Tetragonal HfZrCo2Ni2Zn2 from first principles

HfZrCo2Ni2Zn2 was modelled from ZrCoNiZn (F-43m) by replacing 50% of the Zr by Hf in an ordered pattern.

PBEsol: plane-wave DFT (our DFT code), gave the structure
HSE06: hybrid DFT (our DFT code), at the PBEsol geometry
SevenNet-l3i5: machine-learned potential, relaxed for itself
HISS: hybrid DFT (our DFT code), at the PBEsol geometry

Computing times, on virtual CPUs of a shared AMD EPYC server
Method | k-points | One run
PBEsol (our DFT code) | 9×9×7 | 61 s on 1 CPU
r2SCAN (VASP) | 9×9×7 | not given
TM (VASP) | 9×9×7 | not given
HSE06 (our DFT code) | 7×7×6 | 64 s on 6 CPUs
HISS (our DFT code) | 7×7×6 | 84 s on 6 CPUs
SevenNet-l3i5 | n/a | under 1 s on 1 CPU
PBEsol+DMFT (w2dynamics) | 8×8×6 | not given
One run is the wall time to compute the 8-atom cell from scratch, at fixed geometry with those k-points, plus any analysis of its bands, orbitals and charges, which differs between methods. DMFT's k-points and times are for primitive cells, which can have fewer atoms, and one run covers its bands and all the iterations of its loop.

The properties listed below are for a state with no moment on Co or Ni. HSE06 tends to make a metal's bands too wide and its moments too large, so a GGA is often nearer to measurement. HISS tends to make a metal's bands too wide and its moments too large, so a GGA is often nearer to measurement. HISS is a doubly range-separated hybrid on PBE, with exact exchange only at middle range. The density of states is a broadened average over interpolated bands, and can be 20% or more from the value at the Fermi level itself.

The crystal is tetragonal (P-4m2). Its primitive cell in JSON:
{"lattice_angstrom": [[-3.025, 0.0, 3.025], [3.025, 0.0, 3.025], [0.0, 5.8126, 0.0]], "species": ["Co", "Co", "Ni", "Ni", "Zn", "Zn", "Hf", "Zr"], "fractional": [[0.0, 0.5, 0.7518], [0.5, 0.0, 0.2482], [0.0, 0.5, 0.2481], [0.5, 0.0, 0.7519], [0.0, 0.0, 0.5], [0.5, 0.5, 0.0], [0.0, 0.0, 0.0], [0.5, 0.5, 0.5]]}

Method | Formation energy (eV/atom) | Volume per atom (Å³) | Density of states at E_F (states/eV per atom)
PBEsol | −0.347 | 13.30 | 0.77
HSE06 | n/a | n/a | 0.47
SevenNet-l3i5 | −0.376 | 14.00 | n/a
HISS | n/a | n/a | 0.43

It has no band gap in PBEsol. It has none in HSE06 or HISS either. Dynamical mean-field theory (PBEsol+DMFT in w2dynamics; U = 7.3 eV and J = 0.88 eV on Co d; U = 8.5 eV and J = 0.93 eV on Ni d) describes the paramagnet at 600 K. Such results depend on U and J. The paramagnet is a Fermi liquid. It has a mass enhancement of 1.4 and no large unscreened d moment.

At 0 K, SevenNet-l3i5 finds it unstable, with imaginary vibration at the zone centre (down to 47i cm⁻¹).